Au2MnRhS4 (P2/c)

This crystal was derived from AuCoS2 (P2/c) by replacing Co by Rh, then making a 2 + 2 superlattice of Rh and Mn (010) planes (on the ordered crystal's own axes).

How was it computed?
The geometry is from PBEsol (our DFT code, 420 eV cutoff) under symmetry constraints. Single-point runs followed with r2SCAN (GPAW). Values from the machine-learned potential MACE-MPA-0 follow a separate relaxation.

Computing times, on virtual CPUs of a shared AMD EPYC server
Method | k-points | One run
PBEsol (our DFT code) | 5×5×4 | 95 s on 2 CPUs
r2SCAN (GPAW) | 5×5×4 | not given
HISS (our DFT code) | 5×5×4 | 2.1 min on 16 CPUs
HSE06 (our DFT code) | 5×5×4 | 1.9 min on 16 CPUs
HSE06 (VASP) | 3×3×3 | not given
MACE-MPA-0 | n/a | under 1 s on 1 CPU
PBEsol+DMFT (w2dynamics) | 6×6×6 | not given
One run is the wall time to compute the 16-atom cell from scratch, at fixed geometry with those k-points, plus any analysis of its bands, orbitals and charges, which differs between methods. DMFT's k-points and times are for primitive cells, which can have fewer atoms, and one run covers its bands and all the iterations of its loop.

The formation energy's elemental references include antiferromagnetic fcc Mn and the S8 molecule. Bulk Au2MnRhS4 (2 + 2 superlattice) was computed with parallel spins. At its relaxed geometry under PBEsol, one antiparallel start ends within 15 meV per magnetic atom, so the true order is left open. A review of the runs doubts the band gap and formation energy from HISS (our DFT code) and HSE06 (our DFT code), as the cell may not be fully relaxed. A review of the runs doubts the band gap from HISS (our DFT code) and HSE06 (our DFT code), as the run may have ended in a false, metastable or unconverged electronic or spin state.

What does the calculation predict?
Method | Formation energy (eV/atom) | Spin moment per atom (μB) | Volume per atom (Å³) | Bulk modulus (GPa)
PBEsol | −0.369 | 0.26 | 17.33 | n/a
MACE-MPA-0 | −0.327 | n/a | 18.71 | 62
r2SCAN | n/a | 0.49 | n/a | n/a

It has no band gap in PBEsol, and the states at the Fermi level are mainly Mn d. Dynamical mean-field theory (PBEsol+DMFT in w2dynamics; U = 6 eV and J = 0.76 eV on Mn d; U = 4.5 eV and J = 0.67 eV on Rh d; a static U of 3 eV on S p) describes the paramagnet at 600 K. Such results depend on U and J, and some true Mott insulators stay metals. The paramagnet is a bad metal, in which d electrons of Mn scatter too strongly to form quasiparticles, so it has no mass enhancement. It has unscreened d moments of up to 2.5 μB.

What is known of its stability?
At 0 K, MACE-MPA-0 finds no imaginary vibration in a supercell of 64 atoms.

Where are the atoms?
The crystal is monoclinic (P2/c). Its primitive cell in fractional coordinates:
a, b, c = 5.888, 6.907, 6.888 Å; α, β, γ = 90°, 90°, 98.08°
S 0.0493 0.8214 0.1445
S 0.0616 0.8214 0.6339
S 0.9507 0.1786 0.3555
S 0.9384 0.1786 0.8661
S 0.4507 0.1786 0.1445
S 0.4384 0.1786 0.6339
S 0.5493 0.8214 0.3555
S 0.5616 0.8214 0.8661
Mn 0.75 0 0.1214
Mn 0.25 0 0.3786
Rh 0.75 0 0.6151
Rh 0.25 0 0.8849
Au 0 0.5 0.25
Au 0 0.5 0.75
Au 0.5 0.5 0.25
Au 0.5 0.5 0.75